Crystal record: Ga2Al2PSb2As (C2)

Ga2Al2PSb2As was modelled from Ga2Al2PAs3 (Fmm2; itself made from AlAs by substitution) by replacing 66.7% of the As by Sb in an ordered pattern.

The geometry is from r2SCAN (our DFT code, 500 eV cutoff) under symmetry constraints. Values from the hybrid HSE06 (VASP) and PBEsol (our DFT code) follow a separate relaxation.

Computing times, on virtual CPUs of a shared AMD EPYC server
Method | k-points | One run
r2SCAN (our DFT code) | 5×5×5 | 88 s on 1 CPU
PBEsol (our DFT code) | 5×5×5 | 53 s on 1 CPU
MS1 (VASP) | 5×5×5 | not given
HSE06 (VASP) | 3×3×3 | not given
revPBE0+SOC (our DFT code) | 3×3×3 | 4.6 min on 4 CPUs
One run is the wall time to compute the 8-atom cell from scratch, at fixed geometry with those k-points, plus any analysis of its bands, orbitals and charges, which differs between methods. Semilocal runs correct the energies, forces and stresses of HSE06 (VASP) and revPBE0+SOC (our DFT code) for a coarse k-mesh, and a single run's time leaves them out.

Spin-orbit coupling is left out of the properties listed below, though the crystal holds Sb. The formation energy's elemental references include orthorhombic P. The HSE06 k-mesh is coarse, which can put its gap about 0.05 eV off.

{"space_group": "C2 (No. 5)", "abc_angstrom": [8.297, 11.659, 5.865], "angles": [90, 134.98, 90], "sites": [["Al", "4c", 0.2164, 0.2523, 0.4599], ["P", "2a", 0, 0.3757, 0], ["Ga", "4c", 0.2439, 0.4978, 0.0233], ["Sb", "2a", 0, 0.8742, 0], ["As", "2b", 0, 0.1246, 0.5], ["Sb", "2b", 0, 0.6254, 0.5]]}

Property | Method and value
Band gap (eV) | r2SCAN gives 1.15, HSE06 gives 1.51, PBEsol gives 0.78
Formation energy (eV/atom) | r2SCAN gives −0.389, HSE06 gives −0.395, PBEsol gives −0.252
Volume per atom (Å³) | r2SCAN gives 25.08, HSE06 gives 25.13, PBEsol gives 24.88
Bulk modulus (GPa) | PBEsol gives 64

In r2SCAN the gap is indirect.

At 0 K, r2SCAN finds no imaginary vibration at the zone centre. Its r2SCAN energy of mixing from Ga2Al2PAs3 and Ga2Al2PSb3 in the Fmm2 structure is +7 meV/atom.